Crystal record: Sc2YLuO6 (Pm)

Sc2YLuO6 was built from La2YLuO6 (Pm; itself made from La2O3 by substitution) by replacing La by Sc.

PBE: plane-wave DFT (VASP), gave the structure
PBE0: hybrid DFT (Quantum ESPRESSO), at the PBE geometry
MACE-MPA-0: machine-learned potential, relaxed for itself

Computing times, on virtual CPUs of a shared server
Method | k-points | One run
PBE (VASP) | 5×7×4 | not given
r2SCAN (VASP) | 5×7×4 | not given
PBE0 (Quantum ESPRESSO) | 3×4×2 | 23 min on 16 CPUs
MACE-MPA-0 | n/a | under 1 s on 1 CPU
One run is the wall time to compute the 10-atom cell from scratch, at fixed geometry with those k-points, plus any analysis of its bands, orbitals and charges, which differs between methods.

An atom moved by 1.0 Å as the cell relaxed, so its bonds may not be those that it was built with. The cell's proportions changed by 38% as it relaxed. The PBE0 k-mesh misses a band edge, which was reached by a step of 0.11 eV along the PBE bands. PBE (VASP): With the Lu_3 pseudopotential, Lu's bonds to O and F come out up to about 1% shorter than in all-electron runs with the same functional, and volumes up to 4% smaller.

The crystal is monoclinic (Pm). Its primitive cell in JSON:
{"lattice_angstrom": [[6.499, 0.0, -0.9714], [0.0, 3.5321, 0.0], [-1.0272, 0.0, 6.0428]], "species": ["O", "O", "O", "O", "O", "O", "Y", "Sc", "Sc", "Lu"], "fractional": [[0.6876, 0.5, 0.9301], [0.3644, 0.0, 0.6626], [0.0347, 0.0, 0.8711], [0.6703, 0.0, 0.4236], [0.3633, 0.5, 0.1459], [0.0349, 0.5, 0.3847], [0.2234, 0.0, 0.2747], [0.7041, 0.0, 0.769], [0.7035, 0.5, 0.2674], [0.2139, 0.5, 0.771]]}

Method | Band gap (eV) | Formation energy (eV/atom) | Volume per atom (Å³) | Bulk modulus (GPa)
PBE | 3.08 | −3.546 | 13.52 | n/a
PBE0 | 5.46 | n/a | n/a | n/a
MACE-MPA-0 | n/a | −3.683 | 13.58 | 147

In PBE the gap is indirect; the valence edge is mainly O p; the conduction edge is mainly Sc d.

At 0 K, MACE-MPA-0 finds no imaginary vibration in a supercell of 80 atoms.